Relaxed structures: Sr3Al2SnO9

One point defect at a time was put into Sr3Al2SnO9: Al vacancy; O interstitial. The perfect cell has 45 atoms. Its lattice was held, and the atoms relaxed.

A neutral Al vacancy in Sr3Al2SnO9 (P-3m1), 45-atom cell, relaxed in r2SCAN:
{"group": "R3", "cell": {"a": 9.515, "c": 20.237}, "sites": [["Al", "3a", 0, 0, 0.6134], ["Al", "3a", 0, 0, 0.9481], ["Al", "9b", 0.0012, 0.6538, 0.3877], ["O", "9b", 0.0047, 0.1632, 0.8935], ["O", "9b", 0.0049, 0.8381, 0.6666], ["O", "9b", 0.0088, 0.1619, 0.5585], ["O", "9b", 0.0227, 0.1801, 0.2205], ["O", "9b", 0.1552, 0.6821, 0.005], ["O", "9b", 0.1618, 0.8207, 0.4403], ["O", "9b", 0.1642, 0.8286, 0.7768], ["O", "9b", 0.1651, 0.8248, 0.1047], ["O", "9b", 0.1679, 0.1559, 0.0017], ["Sn", "9b", 0.0019, 0.3424, 0.1656], ["Sr", "3a", 0, 0, 0.1168], ["Sr", "3a", 0, 0, 0.4304], ["Sr", "3a", 0, 0, 0.7761], ["Sr", "9b", 0.0042, 0.3228, 0.3303], ["Sr", "9b", 0.0115, 0.6715, 0.8936]]}

A neutral Al vacancy in Sr3Al2SnO9 (P-3m1), 45-atom cell, relaxed in PBEsol:
{"group": "R3", "cell": {"a": 9.498, "c": 20.213}, "sites": [["Al", "3a", 0, 0, 0.2816], ["Al", "3a", 0, 0, 0.9475], ["Al", "9b", 0.0002, 0.6547, 0.7207], ["O", "9b", 0.0036, 0.1623, 0.2266], ["O", "9b", 0.0061, 0.8391, 0.0006], ["O", "9b", 0.0063, 0.1614, 0.8929], ["O", "9b", 0.0171, 0.176, 0.555], ["O", "9b", 0.1538, 0.6774, 0.3363], ["O", "9b", 0.1613, 0.8223, 0.773], ["O", "9b", 0.1633, 0.8281, 0.1103], ["O", "9b", 0.164, 0.8251, 0.4386], ["O", "9b", 0.1675, 0.1575, 0.3348], ["Sn", "9b", 0.0027, 0.3421, 0.499], ["Sr", "3a", 0, 0, 0.1095], ["Sr", "3a", 0, 0, 0.4501], ["Sr", "3a", 0, 0, 0.7611], ["Sr", "9b", 0.0025, 0.3209, 0.6637], ["Sr", "9b", 0.013, 0.6702, 0.2271]]}

A neutral O interstitial in Sr3Al2SnO9 (P-3m1), 45-atom cell, relaxed in r2SCAN:
46
Lattice="5.4934 0 -6.7457 -2.7467 -4.7574 -6.7457 -2.7467 4.7574 -6.7457" pbc="T T T"
Sn 0.007 0.003 -16.864
O -1.445 -0.809 -15.7
O -0.018 1.663 -15.692
O 1.379 -0.836 -15.627
O -2.769 0.018 -13.518
Sr -0.066 0.038 -13.55
O 1.361 2.415 -13.533
O 1.255 -2.425 -13.443
O 2.65 -0.019 -13.446
Al 2.77 1.643 -12.472
Al -0.03 -3.161 -12.391
Al -2.748 1.61 -12.427
Sr -2.848 -1.598 -11.468
O 0.028 -1.587 -11.354
O -1.329 0.925 -11.426
O 1.539 0.853 -11.398
O 2.752 3.16 -11.351
O 1.319 -3.923 -11.287
O -4.023 0.83 -11.265
Sr -0.003 3.244 -11.321
Sr 2.778 -1.601 -11.241
Sn 0.145 0.119 -10.269
O -1.558 -0.757 -9.6
Sr 0.002 -3.189 -8.962
O 4.02 -0.783 -8.972
O -0.028 1.639 -8.983
Sr -2.776 1.664 -8.981
O -2.77 -3.097 -8.877
O 1.343 -0.809 -8.946
Sr 2.733 1.612 -8.929
O -1.351 3.954 -8.947
O -1.489 -0.825 -8.272
Al -0.023 3.179 -7.869
Al 2.716 -1.558 -7.84
Al -2.973 -1.704 -7.67
O 1.321 -2.341 -6.794
O -1.405 2.375 -6.824
O 1.32 2.382 -6.761
O -1.476 -2.445 -6.65
O 2.707 0.002 -6.741
Sr 5.453 -0.016 -6.748
Sr 0.117 0.075 -6.663
O 0 -1.6 -4.566
O -1.374 0.887 -4.612
O 1.429 0.873 -4.519
Sn -0.02 0.052 -3.366

A neutral O interstitial in Sr3Al2SnO9 (P-3m1), 45-atom cell, relaxed in PBEsol:
46
Lattice="5.4838 0 -6.7375 -2.7419 -4.7491 -6.7375 -2.7419 4.7491 -6.7375" pbc="T T T"
Sn 0.038 -0.004 -16.835
O -1.439 -0.805 -15.686
O 0 1.66 -15.664
O 1.33 -0.896 -15.538
O -2.767 0.007 -13.501
Sr -0.029 0.016 -13.524
O 2.696 -0.018 -13.451
O 1.335 2.401 -13.481
O 1.292 -2.399 -13.408
Al -0.027 -3.154 -12.381
Al -2.763 1.602 -12.419
Al 2.75 1.606 -12.445
Sr -2.806 -1.646 -11.451
O -1.226 1.011 -11.547
O 1.35 -3.908 -11.286
O -0.033 -1.613 -11.28
O 1.533 0.838 -11.313
O 2.759 3.14 -11.331
Sr 0.014 3.242 -11.304
Sr 2.747 -1.584 -11.23
O -3.943 0.774 -11.21
Sn 0.071 0.1 -10.233
O -1.857 -0.353 -9.634
Sr 0.02 -3.209 -8.964
O -2.782 -3.118 -8.859
O 1.362 -0.8 -8.946
O 4.012 -0.775 -8.937
O -0.015 1.637 -8.946
Sr 2.722 1.594 -8.913
Sr -2.814 1.754 -8.895
O -1.342 3.944 -8.932
O -1.349 -1.039 -8.519
Al 2.709 -1.549 -7.816
Al -0.016 3.172 -7.846
Al -2.874 -1.673 -7.652
O 1.283 -2.312 -6.817
O -1.402 2.375 -6.797
O 1.341 2.378 -6.752
Sr 0.032 0.044 -6.705
O 2.707 0.012 -6.732
Sr 5.459 -0.003 -6.723
O -1.483 -2.445 -6.618
O -0.027 -1.613 -4.554
O -1.375 0.868 -4.611
O 1.434 0.836 -4.53
Sn -0.019 0.038 -3.369
